Relaxed structures: Ca4PS2Cl

In Ca4PS2Cl, a fraction x of the Ca atoms was replaced by Zn. Every composition used one cell of 8 atoms with 4 of these sites, and the atoms and the lattice relaxed.

Ca4PS2Cl (I4/mmm), relaxed in r2SCAN (VASP):
{"group": "I4/mmm", "cell": {"a": 5.733, "c": 11.656}, "sites": [["Ca", "4c", 0, 0.5, 0], ["Ca", "4e", 0, 0, 0.2365], ["Cl", "2b", 0, 0, 0.5], ["P", "2a", 0, 0, 0], ["S", "4d", 0, 0.5, 0.25]]}

Ca3ZnPS2Cl (Immm), unstable to distortion according to a learned potential, relaxed in r2SCAN (VASP):
{"group": "Immm", "cell": {"a": 5.483, "b": 5.759, "c": 11.33}, "sites": [["Ca", "2d", 0, 0.5, 0], ["Ca", "4i", 0, 0, 0.2421], ["Cl", "2c", 0, 0, 0.5], ["P", "2a", 0, 0, 0], ["S", "4j", 0, 0.5, 0.2604], ["Zn", "2b", 0, 0.5, 0.5]]}

Ca3ZnPS2Cl (Immm), unstable to distortion according to a learned potential, relaxed in PBEsol (VASP):
{"group": "Immm", "cell": {"a": 5.43, "b": 5.692, "c": 11.203}, "sites": [["Ca", "2d", 0, 0.5, 0], ["Ca", "4i", 0, 0, 0.2429], ["Cl", "2c", 0, 0, 0.5], ["P", "2a", 0, 0, 0], ["S", "4j", 0, 0.5, 0.2607], ["Zn", "2b", 0, 0.5, 0.5]]}

Ca2Zn2PS2Cl (Imm2), unstable to distortion according to a learned potential, relaxed in PBEsol (VASP):
{"group": "Imm2", "cell": {"a": 5.166, "b": 5.625, "c": 11.449}, "sites": [["Ca", "2a", 0, 0, 0.2319], ["Ca", "2b", 0, 0.5, 0.9988], ["Cl", "2a", 0, 0, 0.4795], ["P", "2a", 0, 0, 0.9863], ["S", "2b", 0, 0.5, 0.2418], ["S", "2b", 0, 0.5, 0.7414], ["Zn", "2a", 0, 0, 0.7865], ["Zn", "2b", 0, 0.5, 0.5337]]}

CaZn3PS2Cl (Immm), unstable to distortion according to a learned potential, relaxed in PBEsol (VASP):
{"group": "Immm", "cell": {"a": 5.095, "b": 5.445, "c": 10.664}, "sites": [["Ca", "2d", 0, 0.5, 0], ["Cl", "2c", 0, 0, 0.5], ["P", "2a", 0, 0, 0], ["S", "4j", 0, 0.5, 0.2649], ["Zn", "2b", 0, 0.5, 0.5], ["Zn", "4i", 0, 0, 0.221]]}

Zn4PS2Cl (I4/mmm), unstable to distortion according to a learned potential, relaxed in PBEsol (VASP):
{"group": "I4/mmm", "cell": {"a": 5.01, "c": 10.497}, "sites": [["Cl", "2b", 0, 0, 0.5], ["P", "2a", 0, 0, 0], ["S", "4d", 0, 0.5, 0.25], ["Zn", "4c", 0, 0.5, 0], ["Zn", "4e", 0, 0, 0.2276]]}
